Relaxed structures: WIrRh

The outermost plane of Ir on both faces of a (010) film of WIrRh was replaced by Co, Ni or Ru. The film has 12 atoms in its cell. They relaxed, at the in-plane lattice that an earlier step gave it.

A (010) film of WIrRh, about 9 Å thick (on the ordered crystal's own axes), relaxed in PBEsol:
12
Lattice="4.7714 0 0 -2.3465 4.1393 0 0 0 19.5095" pbc="T T F"
Rh 2.812 2.098 6.527
W 0.415 0.712 6.588
Ir 0.455 3.467 6.558
Ir 1.99 0.702 8.647
Rh -0.398 2.08 8.654
W 1.991 3.439 8.656
W 0.434 0.7 10.854
Rh 2.823 2.059 10.856
Ir 0.435 3.437 10.863
W 2.01 3.428 12.921
Ir 1.969 0.672 12.951
Rh -0.387 2.042 12.983

A (010) film of WIrRh, about 9 Å thick (on the ordered crystal's own axes), relaxed in r2SCAN:
12
Lattice="4.7714 0 0 -2.3465 4.1393 0 0 0 19.5095" pbc="T T F"
Rh 2.813 2.098 6.503
Ir 0.453 3.467 6.538
W 0.413 0.706 6.578
Ir 1.99 0.704 8.636
Rh -0.401 2.084 8.645
W 1.987 3.443 8.647
W 0.438 0.696 10.862
Rh 2.826 2.055 10.864
Ir 0.435 3.435 10.874
W 2.012 3.433 12.931
Ir 1.972 0.672 12.972
Rh -0.388 2.041 13.007

A (010) film of WIrRh, about 9 Å thick (on the ordered crystal's own axes), with Co for the outermost Ir, spin-polarized, relaxed in PBEsol:
12
Lattice="4.7714 0 0 -2.3465 4.1393 0 0 0 19.4563" pbc="T T F"
Rh 2.815 2.112 6.512
W 0.432 0.711 6.612
Co 0.447 3.474 6.628
Ir 2 0.688 8.619
Rh -0.381 2.085 8.621
W 1.985 3.439 8.621
W 0.44 0.7 10.835
Rh 2.806 2.054 10.836
Ir 0.424 3.452 10.837
Co 1.978 0.665 12.828
W 1.993 3.429 12.844
Rh -0.39 2.027 12.944

A (010) film of WIrRh, about 9 Å thick (on the ordered crystal's own axes), with Co for the outermost Ir, spin-polarized, relaxed in r2SCAN (doubtful):
12
Lattice="4.7714 0 0 -2.3465 4.1393 0 0 0 19.4563" pbc="T T F"
Rh 2.819 2.103 6.481
W 0.451 0.697 6.603
Co 0.446 3.457 6.554
Ir 2.004 0.689 8.621
Rh -0.381 2.086 8.605
W 1.989 3.431 8.622
W 0.436 0.709 10.835
Ir 0.421 3.451 10.836
Rh 2.806 2.053 10.851
Co 1.979 0.683 12.902
W 1.974 3.443 12.853
Rh -0.394 2.036 12.976

A (010) film of WIrRh, about 9 Å thick (on the ordered crystal's own axes), with Ni for the outermost Ir, relaxed in PBEsol:
12
Lattice="4.7714 0 0 -2.3465 4.1393 0 0 0 19.4563" pbc="T T F"
Rh 2.809 2.124 6.506
W 0.437 0.715 6.629
Ni 0.442 3.489 6.603
Ir 2.011 0.688 8.628
Rh -0.373 2.08 8.63
W 1.995 3.433 8.628
W 0.43 0.706 10.828
Rh 2.798 2.06 10.827
Ir 0.414 3.451 10.828
W 1.988 3.424 12.827
Ni 1.983 0.651 12.854
Rh -0.384 2.016 12.95

A (010) film of WIrRh, about 9 Å thick (on the ordered crystal's own axes), with Ni for the outermost Ir, relaxed in r2SCAN:
12
Lattice="4.7714 0 0 -2.3465 4.1393 0 0 0 19.4563" pbc="T T F"
Rh 2.81 2.121 6.477
W 0.429 0.708 6.621
Ni 0.44 3.49 6.584
Ir 2.011 0.689 8.618
Rh -0.377 2.084 8.619
W 1.991 3.436 8.62
W 0.434 0.703 10.836
Rh 2.802 2.056 10.837
Ir 0.414 3.451 10.839
W 1.996 3.431 12.836
Ni 1.984 0.649 12.872
Rh -0.385 2.018 12.979

A (010) film of WIrRh, about 9 Å thick (on the ordered crystal's own axes), with Ru for the outermost Ir, relaxed in PBEsol:
12
Lattice="4.7714 0 0 -2.3465 4.1393 0 0 0 19.4563" pbc="T T F"
Rh 2.812 2.084 6.507
Ru 0.461 3.473 6.545
W 0.41 0.715 6.568
Ir 1.984 0.698 8.613
Rh -0.395 2.084 8.614
W 1.981 3.447 8.62
W 0.444 0.692 10.836
Rh 2.82 2.056 10.843
Ir 0.441 3.441 10.843
Ru 1.963 0.666 12.911
Rh -0.387 2.056 12.95
W 2.015 3.425 12.889

A (010) film of WIrRh, about 9 Å thick (on the ordered crystal's own axes), with Ru for the outermost Ir, relaxed in r2SCAN:
12
Lattice="4.7714 0 0 -2.3465 4.1393 0 0 0 19.4563" pbc="T T F"
Rh 2.813 2.081 6.481
Ru 0.461 3.474 6.526
W 0.407 0.71 6.556
Ir 1.983 0.7 8.603
Rh -0.399 2.086 8.601
W 1.976 3.451 8.612
W 0.449 0.688 10.845
Rh 2.824 2.053 10.855
Ir 0.442 3.439 10.854
Ru 1.964 0.666 12.93
W 2.018 3.43 12.9
Rh -0.388 2.059 12.975
